Relaxed structures: NiSi

Films of NiSi with (001) faces were cut to different thicknesses. Each has the bulk's composition, and bare surfaces. The in-plane lattice was held at the bulk's, and all atoms relaxed.

The (001) surface of NiSi (Pnma), 5.5 Å film, relaxed in PBEsol (VASP):
8
Lattice="5.1169 0 0 0 3.3522 0 0 0 17.5503" pbc="T T F"
Si 4.192 2.514 6.809
Ni 2.717 0.838 7.164
Ni 0.093 0.838 7.819
Si 1.617 2.514 8.189
Si 3.5 0.838 9.361
Ni 5.024 2.514 9.731
Ni 2.4 2.514 10.386
Si 0.925 0.838 10.741
